Relaxed structures from a DFT study of interstitial Mo in TiO2 (P42/mnm)

They can include metastable forms and reference structures, such as a clean host or a free molecule. Learned potentials proposed many of the starting structures, and made any amorphous part.

A periodic cell (MoO128Ti64, charge +4, atomic moments summing to 1.8 μB), relaxed in r2SCAN:
193
Lattice="-9.1927 -9.1927 0 9.1927 -9.1927 0 0 -9.1927 11.8124" pbc="T T T"
O -1.363 -15.208 0
Ti 0.004 -13.776 0.027
Ti 4.575 -13.712 0.039
O -3.268 -12.374 0.02
O 1.394 -12.409 0.02
O 5.978 -12.368 0
O 3.227 -10.608 0.023
O 7.763 -10.608 0
Mo -6.873 -9.196 0.009
Ti 8.816 -9.117 0.032
O 1.336 -7.772 0.014
O 6.018 -7.804 -0.001
O -3.205 -7.689 0.001
O -5.975 -5.992 0.007
O -1.384 -5.951 0.037
O 3.197 -6.014 0.008
Ti 4.555 -4.69 0.005
Ti 0.004 -4.576 0
O 1.385 -3.168 0.003
O -5.618 -8.396 1.344
O -8.191 -9.977 1.37
Ti -2.321 -16.04 1.453
O -3.686 -14.681 1.467
O 0.915 -14.628 1.511
O -5.527 -12.959 1.493
O -0.91 -12.888 1.466
O 3.678 -12.888 1.506
Ti -2.236 -11.485 1.489
Ti 2.273 -11.473 1.45
Ti 6.864 -11.515 1.511
O 0.88 -10.087 1.459
O 5.517 -10.077 1.492
O -3.634 -10.043 1.523
O -0.944 -8.283 1.499
O 3.693 -8.293 1.468
Ti 2.287 -6.89 1.456
O -3.686 -5.453 1.476
O 0.909 -5.471 1.482
O -0.91 -3.694 1.477
O -0.969 -17.491 1.557
Ti 2.313 -15.859 1.581
Ti -6.873 -11.685 1.575
Ti -2.273 -6.897 1.56
O 1.405 -16.948 2.928
O -1.399 -15.154 2.943
O -3.205 -12.382 2.947
O -6.002 -10.609 2.921
O 3.209 -10.572 2.944
O 7.852 -10.611 2.934
Ti -0.002 -9.166 2.889
Ti 4.6 -9.166 2.92
O -3.267 -7.757 2.943
Ti -0.04 -4.623 2.938
Ti 0.055 -18.359 3.044
O -3.224 -16.942 2.954
O 3.237 -15.182 2.993
Ti -4.544 -13.818 3.006
Ti 4.669 -13.762 2.959
Ti -0.025 -13.73 3.023
O -7.829 -12.386 2.978
O 1.386 -12.354 2.966
O 6 -12.365 2.972
O -1.386 -10.603 2.961
Ti -4.653 -9.198 3.011
O 1.401 -7.795 2.951
O -1.407 -5.992 2.978
O 3.216 -6.015 2.951
O -0.908 -17.48 4.403
O 3.659 -17.494 4.435
Ti -2.257 -16.101 4.37
O -3.69 -14.66 4.45
O 0.899 -14.659 4.422
O 5.502 -14.682 4.441
O -5.506 -12.885 4.401
O -0.908 -12.861 4.45
O 3.686 -12.884 4.418
O 8.288 -12.9 4.437
Ti -2.337 -11.485 4.418
Ti 2.33 -11.451 4.374
Ti 6.972 -11.437 4.439
O -3.718 -10.072 4.397
O 0.921 -10.072 4.435
O 5.544 -10.055 4.421
O -0.915 -8.297 4.421
Ti 2.331 -6.895 4.392
O 0.901 -5.507 4.409
O 0.909 -19.27 4.452
Ti 2.255 -16.098 4.499
Ti -6.903 -11.465 4.494
O 3.708 -8.304 4.454
Ti -2.331 -6.926 4.481
Ti 0.007 -9.195 5.838
O -1.407 -19.806 5.935
Ti -4.503 -18.356 5.855
O 1.328 -16.959 5.907
O -3.229 -16.915 5.891
O -6.001 -15.176 5.906
O 3.183 -15.194 5.894
O -1.386 -15.149 5.879
Ti 4.513 -13.826 5.867
Ti -4.659 -13.731 5.903
Ti 0.039 -13.747 5.936
O -7.79 -12.414 5.888
O -3.211 -12.35 5.912
O 1.411 -12.361 5.897
O 5.951 -12.374 5.867
O -5.963 -10.61 5.891
O -1.402 -10.562 5.897
O 3.269 -10.596 5.92
O -3.2 -7.809 5.919
O 1.393 -7.78 5.901
O -1.389 -6.022 5.9
Ti 0.03 -4.621 5.85
Ti -0.016 -18.409 6.048
Ti 4.577 -18.391 5.951
O 0.947 -19.299 7.248
O -0.936 -22.135 7.348
Ti -2.379 -20.855 7.345
Ti -6.935 -16.094 7.329
Ti -2.377 -15.871 7.278
Ti 2.332 -11.473 7.291
Ti 2.206 -20.602 7.418
O -5.508 -17.495 7.363
O -1.082 -17.467 7.377
O 3.671 -17.501 7.371
Ti 6.916 -16.085 7.396
O -8.291 -14.687 7.392
O 0.896 -14.661 7.388
O 5.505 -14.696 7.354
O -3.728 -14.614 7.387
O -5.525 -12.858 7.37
O -0.902 -12.867 7.373
O 3.673 -12.917 7.39
Ti -2.27 -11.443 7.351
O -3.688 -10.07 7.395
O 0.943 -10.076 7.379
O -0.865 -8.29 7.411
O -3.549 -19.178 7.486
Ti 2.216 -16.155 7.456
Ti -0.01 -22.96 8.802
O -1.35 -20.007 8.847
Ti -4.785 -18.396 8.804
O -5.962 -15.161 8.827
O -1.418 -15.127 8.837
Ti 4.561 -13.903 8.794
O -3.21 -12.353 8.843
O 1.361 -12.364 8.829
Ti 0.045 -9.179 8.794
O -3.272 -21.621 8.865
O 1.353 -21.556 8.857
O 3.187 -19.775 8.864
Ti 4.577 -18.379 8.879
Ti -1.785 -18.256 8.882
O -7.754 -16.959 8.892
O 5.975 -16.968 8.853
O -3.207 -16.93 8.873
O 1.396 -16.942 8.864
O 3.204 -15.219 8.862
O 7.799 -15.185 8.863
Ti -0.017 -13.787 8.859
Ti -4.678 -13.632 8.862
O -1.341 -10.599 8.881
O 3.23 -10.636 8.883
O -3.439 -19.15 10.172
O 0.925 -23.815 10.312
Ti 2.216 -20.597 10.33
O 5.504 -19.274 10.327
O 8.257 -17.498 10.28
Ti 2.204 -16.167 10.296
Ti 6.858 -16.066 10.319
Ti -6.884 -15.856 10.26
O 0.9 -14.654 10.334
O 5.506 -14.692 10.346
O -3.719 -14.612 10.329
O 3.658 -12.977 10.317
O -0.919 -12.886 10.344
Ti 2.3 -11.736 10.267
Ti -2.325 -11.504 10.291
O -0.928 -22.141 10.356
O 3.662 -22.067 10.351
Ti -2.329 -20.896 10.366
O -5.548 -17.596 10.441
O 3.681 -17.498 10.354
O -1.068 -17.449 10.354
Ti -2.31 -15.802 10.373
O 0.932 -19.314 10.474
O 1.062 -9.974 10.461
Ti 0.003 -18.418 11.705
O 1.233 -26.007 11.806
O -5.769 -19.95 11.78
O -1.442 -19.798 11.793
Ti -4.142 -18.425 11.767
Ti 4.583 -18.401 11.807

A periodic cell (MoO128Ti64, charge +2, atomic moments summing to 1.9 μB), relaxed in r2SCAN:
193
Lattice="-9.1927 -9.1927 0 9.1927 -9.1927 0 0 -9.1927 11.8124" pbc="T T T"
O 1.154 -16.747 0
O -1.37 -15.203 0.002
Ti 0.002 -13.777 0
O -3.229 -12.375 -0.001
O 1.386 -12.377 0.001
O 5.991 -12.392 0.001
O -5.753 -10.831 0
O -1.41 -10.592 0.002
O 3.204 -10.594 0
O 7.771 -10.601 0.001
Mo -6.896 -9.193 0.001
Ti -0.011 -9.188 0
Ti 4.604 -9.198 0.002
Ti 8.888 -9.077 0.003
O -3.177 -7.785 0
O 1.389 -7.792 0.001
O 6.004 -7.794 -0.001
O -5.969 -6.012 0.001
O -1.397 -5.994 0.001
O 3.208 -6.009 0.001
Ti -4.582 -4.583 0.003
Ti 4.593 -4.61 0.002
O 1.37 -3.181 0
O -8.202 -10.003 1.403
O -5.592 -8.384 1.404
Ti -2.326 -16.046 1.481
Ti 2.288 -15.946 1.525
O -3.688 -14.683 1.47
O 0.923 -14.612 1.505
O -5.522 -12.968 1.503
O -0.912 -12.897 1.471
O 3.686 -12.896 1.477
Ti -6.886 -11.63 1.522
Ti -2.261 -11.524 1.487
Ti 2.298 -11.481 1.473
Ti 6.89 -11.513 1.497
O 0.899 -10.088 1.472
O 5.502 -10.09 1.485
O -0.914 -8.295 1.484
O 3.696 -8.3 1.472
Ti -2.288 -6.879 1.494
Ti 2.299 -6.901 1.473
O -3.686 -5.481 1.477
O 0.908 -5.491 1.476
O -0.914 -3.711 1.478
O -0.978 -17.499 1.556
O -3.621 -10.079 1.554
O 1.393 -16.964 2.935
Ti 4.611 -13.771 2.948
O -5.992 -10.615 2.936
O 7.839 -10.615 2.942
Ti 0.001 -9.198 2.943
Ti 4.604 -9.187 2.94
O -3.245 -7.772 2.941
Ti -0.011 -4.621 2.95
Ti 0.033 -18.393 2.993
O -3.221 -16.963 2.966
O -1.401 -15.177 2.956
O 3.209 -15.176 2.977
Ti -4.581 -13.811 2.994
Ti -0.016 -13.766 2.994
O -7.808 -12.402 2.977
O -3.2 -12.402 2.955
O 1.382 -12.37 2.959
O 5.991 -12.377 2.959
O -1.377 -10.616 2.964
O 3.2 -10.591 2.951
Ti -4.629 -9.185 2.99
O 1.394 -7.794 2.951
O -1.396 -6.008 2.959
O 3.211 -6.016 2.959
O 0.914 -19.281 4.44
O -0.887 -17.489 4.418
O 3.68 -17.491 4.439
Ti -2.286 -16.09 4.426
O 0.894 -14.684 4.431
O 5.5 -14.683 4.427
O -5.493 -12.895 4.43
O 3.696 -12.884 4.425
O 8.289 -12.897 4.428
Ti -2.316 -11.492 4.426
Ti 2.294 -11.492 4.415
Ti 6.917 -11.481 4.441
O -3.712 -10.091 4.417
O 0.905 -10.082 4.435
O 5.51 -10.086 4.423
O -0.914 -8.301 4.422
O 3.688 -8.303 4.435
Ti -2.319 -6.908 4.44
Ti 2.305 -6.897 4.417
O 0.899 -5.501 4.425
Ti 2.278 -16.093 4.461
O -3.691 -14.694 4.452
O -0.908 -12.886 4.451
Ti -6.873 -11.484 4.458
O -1.401 -19.776 5.909
Ti -0.005 -18.382 5.937
Ti 4.6 -18.388 5.932
O -3.198 -16.996 5.904
O 1.387 -16.983 5.91
O -5.999 -15.189 5.909
O -1.4 -15.197 5.917
O 3.194 -15.189 5.905
Ti -4.6 -13.787 5.929
Ti -0.003 -13.795 5.93
Ti 4.596 -13.784 5.884
O -7.792 -12.39 5.905
O -3.2 -12.382 5.915
O 1.4 -12.39 5.909
O 5.994 -12.382 5.898
O -5.985 -10.596 5.911
O -1.402 -10.584 5.904
O 3.208 -10.596 5.904
Ti -0.006 -9.19 5.881
Ti 4.599 -9.197 5.877
O -3.197 -7.803 5.909
O 1.387 -7.79 5.903
O -1.398 -6.004 5.899
Ti 0.002 -4.599 5.885
O -0.907 -22.077 7.363
Ti -2.312 -20.68 7.387
Ti 2.289 -20.682 7.396
O -3.712 -19.282 7.396
O 0.905 -19.276 7.379
O -5.513 -17.491 7.374
O -0.917 -17.493 7.391
O 3.689 -17.496 7.379
Ti -6.918 -16.093 7.354
Ti -2.323 -16.098 7.372
Ti 2.3 -16.086 7.398
Ti 6.91 -16.087 7.387
O -8.298 -14.683 7.385
O -3.695 -14.681 7.386
O 0.898 -14.694 7.389
O 5.502 -14.693 7.362
O -5.497 -12.885 7.388
O -0.906 -12.895 7.387
O 3.7 -12.895 7.383
Ti -2.28 -11.477 7.373
Ti 2.315 -11.486 7.351
O -3.685 -10.084 7.391
O 0.915 -10.088 7.375
O -0.886 -8.295 7.396
Ti -0.018 -22.959 8.82
O -1.378 -19.808 8.848
Ti -4.633 -18.38 8.821
O 5.973 -16.963 8.85
O -5.983 -15.176 8.837
Ti 4.609 -13.813 8.82
O 1.384 -12.402 8.836
Ti 0.032 -9.2 8.824
O -3.198 -21.595 8.858
O 1.383 -21.562 8.854
O 3.2 -19.784 8.863
Ti -0.01 -18.392 8.874
Ti 4.593 -18.38 8.872
O -7.799 -16.963 8.878
O -3.246 -16.964 8.872
O 1.394 -16.987 8.863
O -1.397 -15.202 8.854
O 3.211 -15.209 8.855
O 7.794 -15.176 8.859
Ti -4.587 -13.764 8.864
Ti -0.019 -13.809 8.866
O -3.203 -12.377 8.854
O -1.353 -10.614 8.872
O 3.201 -10.615 8.878
O 0.924 -23.803 10.31
O -0.91 -22.088 10.344
O 3.685 -22.088 10.338
Ti -2.273 -20.727 10.331
Ti 2.295 -20.677 10.34
O -3.62 -19.272 10.257
O 0.898 -19.279 10.341
O 5.508 -19.283 10.33
O -0.909 -17.489 10.329
O 3.696 -17.49 10.342
O 8.216 -17.5 10.259
Ti -2.298 -16.067 10.315
Ti 2.296 -16.098 10.34
Ti 6.857 -16.054 10.326
Ti -6.905 -15.947 10.291
O -3.685 -14.676 10.335
O 0.908 -14.683 10.337
O 5.506 -14.682 10.343
O 3.671 -12.967 10.31
O -0.913 -12.905 10.336
Ti 2.306 -11.635 10.288
Ti -2.31 -11.505 10.318
O -5.59 -17.576 10.411
O 0.994 -10.002 10.41
Ti -4.293 -18.502 11.811
Ti -0.018 -13.803 11.811

A periodic cell (MoO128Ti64), relaxed in r2SCAN:
193
Lattice="-9.1927 -9.1927 0 9.1927 -9.1927 0 0 -9.1927 11.8124" pbc="T T T"
O 1.085 -16.765 0
O -1.378 -15.208 0.004
Ti 0.058 -13.833 0.004
O -3.212 -12.375 0.001
O 1.397 -12.385 0.004
O 5.972 -12.403 0.004
O -5.643 -10.834 0.005
O -1.389 -10.599 0.004
O 3.208 -10.604 0.003
O 7.749 -10.615 0.005
Ti -4.224 -9.31 0.001
Mo -6.895 -9.222 0.002
Ti 0 -9.192 0
Ti 4.598 -9.197 0.005
Ti 8.827 -9.074 0.004
O -3.15 -7.771 0
O 1.39 -7.787 0.002
O 5.988 -7.791 0.002
O -5.974 -6.028 0.003
O -1.374 -5.988 0.002
O 3.2 -6.005 0.002
Ti -4.616 -4.631 0.008
Ti 4.536 -4.551 0.003
O 1.386 -3.192 0.002
O -8.259 -9.966 1.413
O -5.54 -8.426 1.409
Ti 2.28 -16.106 1.472
Ti -2.355 -16.021 1.488
O -3.701 -14.672 1.469
O 0.931 -14.64 1.511
O -5.525 -12.948 1.515
O -0.894 -12.91 1.467
O 3.682 -12.91 1.483
Ti -6.877 -11.461 1.453
Ti -2.233 -11.549 1.486
Ti 2.305 -11.491 1.488
Ti 6.856 -11.547 1.497
O 0.91 -10.09 1.473
O 5.495 -10.092 1.488
O -0.904 -8.297 1.485
O 3.689 -8.303 1.474
Ti -2.249 -6.85 1.499
Ti 2.297 -6.896 1.48
O -3.684 -5.488 1.478
O 0.916 -5.485 1.483
O -0.915 -3.708 1.478
O -1.016 -17.497 1.563
O -3.574 -10.078 1.566
O 7.818 -10.627 2.945
Ti 0.011 -9.203 2.947
Ti 4.6 -9.189 2.945
O -3.221 -7.763 2.943
Ti -0.018 -18.409 3.001
O -3.236 -16.956 2.97
O 1.384 -17 2.959
O -1.405 -15.178 2.958
O 3.215 -15.215 2.963
Ti -4.604 -13.788 2.971
Ti 0.009 -13.786 2.973
Ti 4.575 -13.819 2.956
O -7.816 -12.364 2.965
O -3.19 -12.401 2.957
O 1.387 -12.373 2.965
O 5.979 -12.393 2.968
O -5.977 -10.579 2.962
O -1.357 -10.627 2.969
O 3.205 -10.596 2.957
Ti -4.582 -9.176 2.999
O 1.395 -7.795 2.955
O -1.382 -5.995 2.966
O 3.211 -6.018 2.963
Ti 0.038 -4.574 2.953
O 0.893 -19.285 4.445
O -0.904 -17.486 4.433
O 3.702 -17.486 4.444
Ti -2.303 -16.083 4.435
Ti 2.288 -16.093 4.421
O 0.903 -14.69 4.432
O 5.5 -14.689 4.436
O -5.501 -12.89 4.434
O -0.9 -12.893 4.448
O 3.69 -12.899 4.429
O 8.29 -12.897 4.436
Ti -6.885 -11.488 4.411
Ti -2.296 -11.498 4.431
Ti 2.305 -11.497 4.445
Ti 6.903 -11.5 4.441
O -3.691 -10.095 4.432
O 0.911 -10.084 4.437
O 5.511 -10.087 4.422
O -0.909 -8.304 4.42
O 3.688 -8.306 4.438
Ti -2.301 -6.897 4.44
Ti 2.302 -6.898 4.435
O 0.911 -5.494 4.428
O -3.695 -14.689 4.451
O -1.399 -19.784 5.908
Ti 0 -18.379 5.935
Ti 4.594 -18.397 5.932
O -3.197 -16.991 5.909
O 1.388 -16.987 5.908
O -5.997 -15.193 5.911
O -1.394 -15.191 5.914
O 3.195 -15.192 5.906
Ti -4.598 -13.796 5.917
Ti 0.001 -13.786 5.919
Ti 4.597 -13.796 5.902
O -7.792 -12.39 5.905
O -3.202 -12.388 5.913
O 1.403 -12.39 5.912
O 5.992 -12.391 5.904
O -5.986 -10.593 5.909
O -1.399 -10.591 5.91
O 3.211 -10.595 5.91
Ti 0.002 -9.187 5.886
Ti 4.597 -9.203 5.881
O -3.195 -7.799 5.906
O 1.392 -7.796 5.908
O -1.393 -6.002 5.903
Ti 0.004 -4.593 5.898
O -0.899 -22.086 7.368
Ti -2.292 -20.691 7.384
Ti 2.296 -20.684 7.376
O -3.688 -19.286 7.386
O 0.91 -19.277 7.379
O -5.488 -17.487 7.373
O -0.914 -17.496 7.396
O 3.688 -17.498 7.381
Ti -6.903 -16.095 7.393
Ti -2.305 -16.083 7.379
Ti 2.293 -16.086 7.379
Ti 6.894 -16.084 7.385
O -8.286 -14.693 7.384
O -3.695 -14.686 7.383
O 0.909 -14.684 7.388
O 5.499 -14.691 7.369
O -5.505 -12.896 7.389
O -0.904 -12.893 7.381
O 3.695 -12.894 7.386
Ti -2.294 -11.493 7.375
Ti 2.311 -11.492 7.408
O -3.686 -10.086 7.396
O 0.896 -10.095 7.372
O -0.902 -8.293 7.384
Ti 0.009 -22.984 8.843
O -1.357 -19.82 8.846
Ti -4.58 -18.369 8.817
O 5.957 -16.957 8.85
O -1.382 -15.188 8.848
Ti 4.589 -13.795 8.85
Ti -0.014 -9.216 8.817
O -3.188 -21.596 8.86
O 1.387 -21.566 8.854
O 3.204 -19.788 8.862
Ti -0.001 -18.393 8.872
Ti 4.587 -18.38 8.872
O -7.807 -17 8.858
O -3.222 -16.953 8.873
O 1.393 -16.988 8.86
O -5.976 -15.215 8.854
O 3.212 -15.211 8.853
O 7.789 -15.18 8.86
Ti -4.626 -13.808 8.863
Ti 0.03 -13.756 8.865
O -3.214 -12.393 8.852
O 1.38 -12.366 8.853
O -1.376 -10.625 8.873
O 3.219 -10.58 8.855
O 0.932 -23.831 10.306
O -0.891 -22.104 10.348
O 3.68 -22.102 10.337
Ti -2.239 -20.752 10.329
Ti 2.301 -20.686 10.336
O -3.572 -19.272 10.252
O 0.908 -19.28 10.343
O 5.502 -19.286 10.333
O -0.896 -17.491 10.329
O 3.689 -17.493 10.345
O 8.177 -17.5 10.253
Ti -6.909 -16.103 10.343
Ti 2.293 -16.091 10.332
Ti -2.255 -16.034 10.32
Ti 6.832 -16.031 10.33
O -3.681 -14.682 10.339
O 0.914 -14.677 10.332
O -0.911 -12.901 10.34
O 3.67 -12.947 10.304
Ti -2.342 -11.536 10.319
O -5.537 -17.618 10.412
O 5.494 -14.673 10.351
Ti 2.321 -11.462 10.365
O 0.937 -9.965 10.4
Ti 0.026 -13.757 11.81

A periodic cell (MoO128Ti64, charge +6), relaxed in r2SCAN:
193
Lattice="-9.1927 -9.1927 0 9.1927 -9.1927 0 0 -9.1927 11.8124" pbc="T T T"
O -5.876 -10.761 0
O -8.033 -9.949 1.335
O -5.665 -8.353 1.412
O -1.124 -8.433 1.357
O -0.89 -17.512 1.493
Ti -2.312 -16.078 1.472
O -3.696 -14.712 1.48
O 0.888 -14.627 1.468
O -5.529 -12.968 1.483
O -0.92 -12.925 1.493
O 3.675 -12.882 1.476
Ti -2.347 -11.698 1.545
Ti 2.307 -11.489 1.466
Ti 6.91 -11.509 1.504
O -3.543 -10.069 1.465
O 0.884 -10.077 1.496
O 5.512 -10.095 1.463
O 3.687 -8.305 1.47
Ti 2.292 -6.922 1.497
Ti -2.322 -6.753 1.519
O 0.923 -5.477 1.479
O -3.676 -5.418 1.487
O -0.924 -3.726 1.477
Ti 2.28 -15.796 1.568
Ti -6.936 -11.707 1.575
O -3.189 -16.992 2.95
O 1.413 -16.921 2.927
O -1.385 -15.194 2.946
O 1.379 -12.388 2.948
O -5.943 -10.654 2.914
O 3.195 -10.598 2.946
O 7.869 -10.606 2.916
Ti -0.137 -9.229 2.93
Ti 4.625 -9.205 2.915
O -3.261 -7.761 2.921
O 1.331 -7.793 2.925
Ti -0.032 -4.633 2.938
Ti 0.116 -18.34 2.967
O 3.237 -15.155 2.988
Ti -4.615 -13.882 2.993
Ti 0.003 -13.793 3.045
Ti 4.62 -13.705 2.985
O -7.846 -12.38 2.994
O -3.241 -12.429 2.993
O 5.997 -12.354 2.958
O -1.397 -10.666 2.96
Ti -4.524 -9.27 3.014
O -1.373 -6.029 2.97
O 3.192 -6.042 2.956
O 0.946 -19.262 4.419
O -0.863 -17.499 4.394
O 3.702 -17.52 4.395
Ti -2.256 -16.092 4.41
O -3.691 -14.707 4.437
O 0.913 -14.69 4.435
O 5.503 -14.67 4.419
O -5.508 -12.919 4.424
O -0.911 -12.911 4.448
O 3.688 -12.882 4.437
O 8.282 -12.908 4.424
Ti 2.257 -11.482 4.389
Ti 6.964 -11.465 4.409
O -3.68 -10.095 4.42
O 0.872 -10.084 4.399
O 5.515 -10.087 4.422
O -0.942 -8.32 4.424
O 3.683 -8.314 4.419
Ti 2.259 -6.948 4.402
O 0.909 -5.504 4.416
Ti 2.348 -16.117 4.486
Ti -6.826 -11.468 4.478
Ti -2.291 -11.534 4.477
Ti -2.349 -6.915 4.469
Ti 4.598 -9.191 5.83
O 1.394 -21.569 5.895
O -1.383 -19.789 5.899
O 3.206 -19.781 5.916
Ti 0.004 -18.393 5.906
O -3.205 -16.998 5.891
O 1.393 -16.998 5.902
O 5.985 -16.996 5.913
O -5.99 -15.215 5.889
O -1.395 -15.212 5.912
O 3.202 -15.212 5.917
Ti -4.599 -13.79 5.911
Ti 4.599 -13.783 5.895
O -3.197 -12.382 5.924
O 1.393 -12.377 5.908
O 5.997 -12.386 5.88
O -1.383 -10.594 5.902
O 3.208 -10.589 5.887
Ti 0.014 -9.202 5.873
O 1.394 -7.807 5.903
O -1.396 -6.019 5.894
Ti 0.034 -4.62 5.855
Ti 4.581 -18.371 5.967
Ti 0.016 -13.813 5.952
Ti -2.28 -20.73 7.328
Ti -6.837 -16.134 7.326
Ti -2.363 -16.113 7.348
Ti 2.35 -11.467 7.313
O -0.908 -22.104 7.356
Ti 2.239 -20.67 7.407
O -3.679 -19.294 7.383
O 0.871 -19.274 7.402
O -5.489 -17.523 7.41
O -0.943 -17.511 7.375
O 3.679 -17.503 7.388
Ti 2.248 -16.132 7.405
Ti 6.918 -16.093 7.398
O -8.279 -14.692 7.366
O -3.69 -14.669 7.385
O 0.907 -14.694 7.389
O 5.499 -14.705 7.37
O -5.506 -12.879 7.364
O -0.912 -12.905 7.38
O 3.683 -12.916 7.38
Ti -2.243 -11.44 7.39
O -3.677 -10.081 7.38
O 0.944 -10.067 7.384
O -0.864 -8.302 7.406
Ti -0.008 -23.007 8.758
O -3.239 -21.623 8.809
O -1.397 -19.859 8.844
Ti -4.532 -18.476 8.786
O -5.956 -15.155 8.815
O -1.374 -15.221 8.836
O 3.19 -15.231 8.85
Ti 4.567 -13.872 8.813
Ti -4.58 -13.689 8.817
O -3.196 -12.35 8.843
O 1.345 -12.377 8.812
Ti 0.096 -9.132 8.814
O 1.378 -21.582 8.854
O 3.193 -19.792 8.856
Ti -0.139 -18.417 8.857
Ti 4.597 -18.405 8.886
O -3.258 -16.954 8.884
O 1.327 -16.981 8.879
O 5.998 -16.992 8.854
O -7.78 -16.92 8.879
O 7.806 -15.196 8.858
Ti -0.045 -13.815 8.862
O 3.248 -10.651 8.891
O -1.323 -10.604 8.887
Ti -6.91 -15.792 10.237
Ti 2.25 -11.701 10.229
O 0.889 -23.82 10.335
O -0.919 -22.119 10.308
O 3.673 -22.075 10.329
Ti -2.344 -20.898 10.257
Ti 2.291 -20.693 10.329
O -3.547 -19.266 10.335
O 0.885 -19.272 10.303
O 5.509 -19.286 10.337
O 3.683 -17.497 10.334
O 8.301 -17.511 10.31
Ti 2.285 -16.104 10.311
Ti 6.864 -16.09 10.334
Ti -2.33 -15.938 10.289
O 0.922 -14.667 10.325
O 5.496 -14.711 10.326
O -3.678 -14.607 10.316
O 3.663 -12.963 10.325
O -0.926 -12.917 10.329
Ti -2.292 -11.504 10.301
O -5.659 -17.542 10.393
O -1.127 -17.629 10.452
O 1.17 -9.948 10.489
O 1.372 -26.124 11.81
O -1.386 -24.389 11.807
O 3.212 -24.358 11.809
Ti -0.069 -22.923 11.809
Ti 4.619 -22.904 11.811
O -3.231 -21.638 11.808
O 1.36 -21.563 11.807
O 5.989 -21.558 11.806
O -1.404 -19.868 11.807
O 3.181 -19.779 11.806
Ti -2.732 -18.494 11.801
Ti 0.169 -18.415 11.8
Ti 4.591 -18.395 11.807
Ti 8.971 -18.387 11.804
Mo -6.46 -18.28 11.803
O 1.352 -16.977 11.808
O 6.01 -17.002 11.808
O -3.307 -16.771 11.809
O -1.359 -15.194 11.81
O 3.191 -15.229 11.808
Ti 4.56 -13.873 11.807
Ti 0.004 -13.817 11.806
O 1.365 -12.38 11.809
O -1.363 -10.633 11.807
